PtCuAl4 (Cmmm)

The starting structure is that of Al2Cu (P4/mmm), with 1/2 of the Cu replaced by Pt in one ordered arrangement.

The geometry is from r2SCAN (VASP, 500 eV cutoff) under symmetry constraints. Values from the machine-learned potential PET-MAD-S 1.6 follow a separate relaxation.

Computing times, on virtual CPUs of a shared server
Method | k-points | One run
r2SCAN (VASP) | 8×8×9 | not given
r2SCAN (GPAW) | 8×8×9 | 84 s on 6 CPUs
LAK (VASP) | 8×8×9 | not given
PET-MAD-S 1.6 | n/a | under 1 s on 1 CPU
One run is the wall time to compute the 6-atom cell from scratch, at fixed geometry with those k-points, plus any analysis of its bands, orbitals and charges, which differs between methods.

A machine-learned potential finds that this structure, once disturbed, distorts and gains at least 53 meV per atom. The density of states is a broadened average over interpolated bands, and can be 20% or more from the value at the Fermi level itself. The k-mesh alone can make changes of about 3% in the density of states, so its trend here is hardly resolved.

Property | r2SCAN | PET-MAD-S 1.6
Formation energy (eV/atom) | −0.375 | −0.386
Volume per atom (Å³) | 16.72 | 16.63
Density of states at E_F (states/eV per atom) | 0.31 | n/a

It has no band gap in r2SCAN. The force field EAM has no result, as it relaxes the crystal to another structure.

At 0 K, PET-MAD-S 1.6 finds it unstable, with imaginary vibration at the zone centre (down to 103i cm⁻¹).

The crystal is orthorhombic, Cmmm (No. 65), with a = 5.711 Å, b = 8.383 Å, c = 4.192 Å. Its sites are Al 4h (0.258, 0, 1/2), 4e (1/4, 1/4, 0); Cu 2b (0, 1/2, 0); Pt 2a (0, 0, 0).